Tetragonal Ti2Nb2WRu3 from first principles

This crystal was built from Ti4WRu3 (P4/mmm) by making a 2 + 2 superlattice of Ti and Ta (001) planes, then replacing Ta by Nb, then rearranging the Nb and Ti atoms into a pattern of space group I4mm.

We optimised the atoms and lattice with plane-wave r2SCAN in our DFT code, keeping the symmetry. We then ran the hybrid HSE06 (our DFT code) on the result. For comparison we relaxed it with PBEsol (our DFT code) and the machine-learned potential MACE-MPA-0.

Computing times, on virtual CPUs of a shared AMD EPYC server
Method | k-points | One run
r2SCAN (our DFT code) | 7×7×7 | 3.9 min on 1 CPU
r2SCAN (VASP) | 7×7×7 | not given
PBEsol (our DFT code) | 7×7×7 | 2 min on 1 CPU
MS-PBEl (VASP) | 7×7×7 | not given
r2SCAN+rVV10 (VASP) | 7×7×7 | not given
HSE06 (our DFT code) | 7×7×7 | 3 min on 16 CPUs
HSE12s (our DFT code) | 7×7×7 | 2.3 min on 16 CPUs
MACE-MPA-0 | n/a | under 1 s on 1 CPU
One run is the wall time to compute the 16-atom cell from scratch, at fixed geometry with those k-points, plus any analysis of its bands, orbitals and charges, which differs between methods.

HSE06 tends to make a metal's bands too wide and its moments too large, so a GGA is often nearer to measurement. The density of states is a broadened average over interpolated bands, and can be 20% or more from the value at the Fermi level itself.

Property | r2SCAN | HSE06 | PBEsol | MACE-MPA-0
Formation energy (eV/atom) | −0.456 | n/a | −0.395 | −0.395
Volume per atom (Å³) | 15.45 | n/a | 15.14 | 15.69
Bulk modulus (GPa) | n/a | n/a | 240 | 218
Density of states within 0.4 eV of E_F (states/eV per atom) | 0.53 | 0.33 | 0.61 | n/a
Shear modulus (GPa) | n/a | n/a | 90 | 81
Debye temperature from elasticity (K) | n/a | n/a | 395 | 376

It has no band gap in r2SCAN. It has none in HSE06 or HSE12s either.

At 0 K, PBEsol finds no imaginary vibration at the zone centre.

The crystal is tetragonal, I4mm (No. 107), with a = 4.429 Å, c = 25.213 Å. Its sites are Nb 2a (0, 0, 0.0622), 2a (0, 0, 0.4373), 2a (0, 0, 0.1881), 2a (0, 0, 0.8122); Ti 2a (0, 0, 0.5638), 2a (0, 0, 0.9368), 2a (0, 0, 0.6871), 2a (0, 0, 0.3126); Ru 4b (0, 1/2, 0.2500), 4b (0, 1/2, 0.1278), 4b (0, 1/2, 0.3722); W 4b (0, 1/2, 1/2).